Relaxed structures: Sn3Sb2Se6

Shear strain was applied to Sn3Sb2Se6 between [11-20] and [0001]. The strain is the decrease of the right angle between them, in hundredths of a radian. Indices refer to the conventional cell of the ordered crystal (P-31m). Only the atoms relaxed in the strained cells.

Sn3Sb2Se6 (P-31m), relaxed in r2SCAN (VASP):
{"group": "P-31m", "cell": {"a": 7.065, "c": 7.353}, "sites": [["Sb", "2c", "1/3", "2/3", 0], ["Se", "6k", 0, 0.3467, 0.7612], ["Sn", "1a", 0, 0, 0], ["Sn", "2d", "1/3", "2/3", 0.5]]}

Sn3Sb2Se6 (P-31m), relaxed in PBEsol (GPAW):
{"group": "P-31m", "cell": {"a": 6.96, "c": 7.287}, "sites": [["Sb", "2c", "1/3", "2/3", 0], ["Se", "6k", 0, 0.3445, 0.7593], ["Sn", "1a", 0, 0, 0], ["Sn", "2d", "1/3", "2/3", 0.5]]}

Sn3Sb2Se6 (P-31m), +0.75% shear strain between [11-20] and [0001], relaxed in r2SCAN (VASP):
{"group": "C2/m", "cell": {"a": 7.065, "b": 12.236, "c": 7.353, "beta": 90.43}, "sites": [["Sb", "4g", 0, 0.3336, 0], ["Se", "4i", 0.1548, 0.5, 0.2401], ["Se", "8j", 0.1741, 0.1736, 0.2381], ["Sn", "2a", 0, 0, 0], ["Sn", "4h", 0, 0.3336, 0.5]]}

Sn3Sb2Se6 (P-31m), +0.75% shear strain between [11-20] and [0001], relaxed in PBEsol (GPAW):
{"group": "C2/m", "cell": {"a": 6.961, "b": 12.056, "c": 7.286, "beta": 90.43}, "sites": [["Sb", "4g", 0, 0.3337, 0], ["Se", "4i", 0.1571, 0.5, 0.242], ["Se", "8j", 0.1729, 0.1725, 0.2401], ["Sn", "2a", 0, 0, 0], ["Sn", "4h", 0, 0.3335, 0.5]]}

Sn3Sb2Se6 (P-31m), +1.5% shear strain between [11-20] and [0001], relaxed in r2SCAN (VASP):
{"group": "C2/m", "cell": {"a": 7.065, "b": 12.236, "c": 7.353, "beta": 90.86}, "sites": [["Sb", "4g", 0, 0.3338, 0], ["Se", "4i", 0.1563, 0.5, 0.2418], ["Se", "8j", 0.1748, 0.1738, 0.2372], ["Sn", "2a", 0, 0, 0], ["Sn", "4h", 0, 0.334, 0.5]]}

Sn3Sb2Se6 (P-31m), +1.5% shear strain between [11-20] and [0001], relaxed in PBEsol (GPAW):
{"group": "C2/m", "cell": {"a": 6.961, "b": 12.056, "c": 7.286, "beta": 90.86}, "sites": [["Sb", "4g", 0, 0.3341, 0], ["Se", "4i", 0.1587, 0.5, 0.2431], ["Se", "8j", 0.1736, 0.1728, 0.2395], ["Sn", "2a", 0, 0, 0], ["Sn", "4h", 0, 0.3337, 0.5]]}

Sn3Sb2Se6 (P-31m), +2.25% shear strain between [11-20] and [0001], relaxed in r2SCAN (VASP):
{"group": "C2/m", "cell": {"a": 7.065, "b": 12.236, "c": 7.353, "beta": 91.29}, "sites": [["Sb", "4g", 0, 0.334, 0], ["Se", "4i", 0.1577, 0.5, 0.2433], ["Se", "8j", 0.1754, 0.174, 0.2365], ["Sn", "2a", 0, 0, 0], ["Sn", "4h", 0, 0.3344, 0.5]]}

Sn3Sb2Se6 (P-31m), +2.25% shear strain between [11-20] and [0001], relaxed in PBEsol (GPAW):
{"group": "C2/m", "cell": {"a": 6.961, "b": 12.056, "c": 7.286, "beta": 91.29}, "sites": [["Sb", "4g", 0, 0.3345, 0], ["Se", "4i", 0.1602, 0.5, 0.2444], ["Se", "8j", 0.1742, 0.1731, 0.2388], ["Sn", "2a", 0, 0, 0], ["Sn", "4h", 0, 0.3339, 0.5]]}
